Crystal record: TbCoSn (Pnma)

The starting structure is Materials Project mp-646450.

Method
VASP relaxed the atoms and the lattice in PBE, with PBE PAW potentials (Co, Sn_d, Tb_3), a 520 eV cutoff, Gaussian smearing of 0.1 eV and 6×4×2 k-points along the computed cell's own vectors. The spins are collinear and spin–orbit coupling is left out, so no moment has an orbital part. An atom's moment is the part within a sphere round it, so the atoms' moments needn't add up to the cell's. In a test, a search of spin orders like the one below ended with antiparallel spins for three in four known antiferromagnets, and with parallel ones for seven in eight ferromagnets.

Computing times, on virtual CPUs of a shared Intel Xeon server
Method | k-points | Work | Runs | Total CPU time
PBE (VASP) | 6×4×2 | 1 cell of 24 atoms, relaxed | 7 | 16 h
A total includes any relaxation, mostly from another method's geometry, and further runs for band edges, spin states, other properties or references, whose cells and meshes can differ.

The 4f electrons of Tb are frozen in the core, as in Tb³⁺, so no computed moment includes theirs. By Hund's rules the free ion has 9 μB, from spin and orbit together, and a crystal's field can lower that. The PBE formation energy is against the pure elements, each relaxed by the same method, and has no fitted corrections. In a test on known compounds, such values lay typically 0.05 eV per atom from measured enthalpies, and over 0.18 in one case of ten. It doesn't show whether the crystal is stable against other compounds.

Results
Property | Method and value
Net spin moment of the 24-atom cell, without the 4f electrons of Tb | PBE gives 0.00 μB
Formation energy | PBE gives −0.484 eV/atom
Volume | PBE gives 20.50 Å³ per atom

In PBE the state given has antiparallel spins that cancel, and no gap or one of under 0.1 eV. Its spins started with sizes of 2.5 μB on Co. The cell was doubled to hold this order. The crystal was first relaxed from a start with parallel spins, and two other patterns of signs were then tried at that geometry. The lower lay 2 meV per atom of Co below the first state, so it was relaxed in its turn and is the one given. The first had parallel spins, with a net moment of 1.44 μB for this cell. So small a difference leaves the true order open. The relaxation kept the symmetry of the atoms and their starting spins. Any distortions of under 0.02 Å were then averaged out.

Structure
The crystal is orthorhombic (Pnma). Its 24-atom cell in fractional coordinates:
a, b, c = 4.607, 7.359, 14.514 Å; α, β, γ = 90°, 90°, 90°
Co 0.75 0.3462 0.7793
Co 0.75 0.8462 0.9707
Co 0.25 0.1538 0.5293
Co 0.25 0.6538 0.7207
Co 0.75 0.3462 0.2793
Co 0.75 0.8462 0.4707
Co 0.25 0.1538 0.0293
Co 0.25 0.6538 0.2207
Sn 0.25 0.8001 0.555
Sn 0.75 0.6999 0.805
Sn 0.25 0.3001 0.695
Sn 0.75 0.1999 0.945
Sn 0.25 0.8001 0.055
Sn 0.75 0.6999 0.305
Sn 0.25 0.3001 0.195
Sn 0.75 0.1999 0.445
Tb 0.75 0.5266 0.5989
Tb 0.25 0.9734 0.8489
Tb 0.75 0.0266 0.6511
Tb 0.25 0.4734 0.9011
Tb 0.75 0.5266 0.0989
Tb 0.25 0.9734 0.3489
Tb 0.75 0.0266 0.1511
Tb 0.25 0.4734 0.4011

Spin moments in μB, without the 4f electrons of Tb, in the same order of atoms:
PBE: 0.39 0.39 −0.49 0.49 −0.39 −0.39 0.49 −0.49 0.00 0.00 0.00 0.00 0.00 0.00 0.00 0.00 0.00 −0.04 0.00 −0.04 0.00 0.04 0.00 0.04